NaBiRu2O6 (Cmm2)

NaBiRu2O6 was derived from NaBiTi2O6 (Cmm2) by replacing Ti by Zr, then replacing Zr by Ru, then relaxing it anew from a structure of space group Cmm2.

Structure relaxed by PBE in the program VASP.

Computing times, on virtual CPUs of a shared server
Method | k-points | One run
PBE (VASP) | 5×5×8 | 2.9 min on 2 CPUs
One run is the wall time to compute the 10-atom cell from scratch, at fixed geometry with those k-points, plus any analysis of its bands, orbitals and charges, which differs between methods.

A machine-learned potential finds that this structure, once disturbed, distorts and gains at least 66 meV per atom. The density of states is a broadened average over interpolated bands, and can be 20% or more from the value at the Fermi level itself. In PBE another structure, of space group R3, lies 37 meV/atom lower.

The crystal is orthorhombic (Cmm2). Its primitive cell in fractional coordinates:
a, b, c = 5.75, 5.75, 3.775 Å; α, β, γ = 90°, 90°, 88.18°
O 0.5 0 0.4771
O 0 0.5 0.4771
O 0.7058 0.7058 0.9802
O 0.2942 0.2942 0.9802
O 0.7546 0.2454 0.914
O 0.2454 0.7546 0.914
Na 0 0 0.5129
Ru 0.5 0 0.9818
Ru 0 0.5 0.9818
Bi 0.5 0.5 0.6009

Property | PBE
Formation energy (eV/atom) | −1.065
Volume per atom (Å³) | 12.48
Density of states at E_F (states/eV per atom) | 0.52

It has no band gap in PBE, and the states at the Fermi level are mainly Ru d and O p. The machine-learned potential MACE-MPA-0 has no result, as it relaxes the crystal to another structure.